Relaxed structures: Sn2GeSi3N8

Biaxial strain was applied to Sn2GeSi3N8 in the (001) plane. Positive strain is tensile. Indices refer to the conventional cell of the ordered crystal (Pm). The atoms and the rest of the lattice relaxed, so that the only stress is the imposed one.

Sn2GeSi3N8 (Pm), +0.75% biaxial strain in the (001) plane, relaxed in PBEsol (Quantum ESPRESSO):
{"group": "Pm", "cell": {"a": 7.97, "b": 3.119, "c": 7.978, "beta": 117.53}, "sites": [["Ge", "1a", 0.432, 0, 0.2589], ["N", "1a", 0.0003, 0, 0.2732], ["N", "1a", 0.2679, 0, 0.0088], ["N", "1a", 0.6801, 0, 0.7034], ["N", "1a", 0.6846, 0, 0.3286], ["N", "1b", 0.356, 0.5, 0.6823], ["N", "1b", 0.3874, 0.5, 0.3504], ["N", "1b", 0.6873, 0.5, 0.018], ["N", "1b", 0.9441, 0.5, 0.6336], ["Si", "1a", 0.7575, 0, 0.153], ["Si", "1a", 0.8158, 0, 0.5768], ["Si", "1b", 0.6015, 0.5, 0.7652], ["Sn", "1b", 0.1623, 0.5, 0.4043], ["Sn", "1b", 0.2232, 0.5, 0.8435]]}

Sn2GeSi3N8 (Pm), +1.5% biaxial strain in the (001) plane, relaxed in PBEsol (Quantum ESPRESSO):
{"group": "Pm", "cell": {"a": 7.96, "b": 3.142, "c": 8.037, "beta": 117.9}, "sites": [["Ge", "1a", 0.4294, 0, 0.2563], ["N", "1a", 0.0009, 0, 0.2766], ["N", "1a", 0.2706, 0, 0.0054], ["N", "1a", 0.6809, 0, 0.705], ["N", "1a", 0.6836, 0, 0.3289], ["N", "1b", 0.3569, 0.5, 0.6822], ["N", "1b", 0.3839, 0.5, 0.3452], ["N", "1b", 0.6884, 0.5, 0.0198], ["N", "1b", 0.9426, 0.5, 0.6336], ["Si", "1a", 0.7571, 0, 0.1548], ["Si", "1a", 0.8148, 0, 0.577], ["Si", "1b", 0.6038, 0.5, 0.7681], ["Sn", "1b", 0.163, 0.5, 0.4049], ["Sn", "1b", 0.224, 0.5, 0.8421]]}

Sn2GeSi3N8 (Pm), +2.25% biaxial strain in the (001) plane, relaxed in PBEsol (Quantum ESPRESSO):
{"group": "Pm", "cell": {"a": 7.949, "b": 3.165, "c": 8.096, "beta": 118.28}, "sites": [["Ge", "1a", 0.4267, 0, 0.2537], ["N", "1a", 0.0017, 0, 0.2798], ["N", "1a", 0.2732, 0, 0.0022], ["N", "1a", 0.6819, 0, 0.7067], ["N", "1a", 0.6827, 0, 0.3292], ["N", "1b", 0.3578, 0.5, 0.6822], ["N", "1b", 0.3803, 0.5, 0.34], ["N", "1b", 0.6895, 0.5, 0.0216], ["N", "1b", 0.9411, 0.5, 0.6336], ["Si", "1a", 0.7567, 0, 0.1566], ["Si", "1a", 0.8139, 0, 0.5773], ["Si", "1b", 0.606, 0.5, 0.7708], ["Sn", "1b", 0.1638, 0.5, 0.4054], ["Sn", "1b", 0.2247, 0.5, 0.8409]]}

Sn2GeSi3N8 (Pm), +2.25% biaxial strain in the (001) plane, other dimensions held, relaxed in PBEsol (Quantum ESPRESSO):
{"group": "Pm", "cell": {"a": 8.013, "b": 3.165, "c": 8.096, "beta": 117.67}, "sites": [["Ge", "1a", 0.429, 0, 0.2527], ["N", "1a", 0.0028, 0, 0.2821], ["N", "1a", 0.2745, 0, 0.0025], ["N", "1a", 0.6783, 0, 0.7048], ["N", "1a", 0.6835, 0, 0.3295], ["N", "1b", 0.357, 0.5, 0.6822], ["N", "1b", 0.3806, 0.5, 0.3383], ["N", "1b", 0.6922, 0.5, 0.0221], ["N", "1b", 0.9395, 0.5, 0.6352], ["Si", "1a", 0.7601, 0, 0.1578], ["Si", "1a", 0.8123, 0, 0.5773], ["Si", "1b", 0.6034, 0.5, 0.7705], ["Sn", "1b", 0.1659, 0.5, 0.4053], ["Sn", "1b", 0.221, 0.5, 0.8395]]}
